Relaxed structures: YTlTe2

In YTlTe2, every Te atom was replaced by S or Se. Each began in the structure of YTlTe2, and the atoms and the lattice relaxed within its symmetry.

YTlTe2 (R-3m), relaxed in WC (SIESTA):
{"group": "R-3m", "cell": {"a": 4.375, "c": 24.131}, "sites": [["Te", "6c", 0, 0, 0.239], ["Tl", "3a", 0, 0, 0], ["Y", "3b", 0, 0, 0.5]]}

YTlSe2 (R-3m), relaxed in WC (SIESTA):
{"group": "R-3m", "cell": {"a": 4.125, "c": 22.958}, "sites": [["Se", "6c", 0, 0, 0.2357], ["Tl", "3a", 0, 0, 0], ["Y", "3b", 0, 0, 0.5]]}
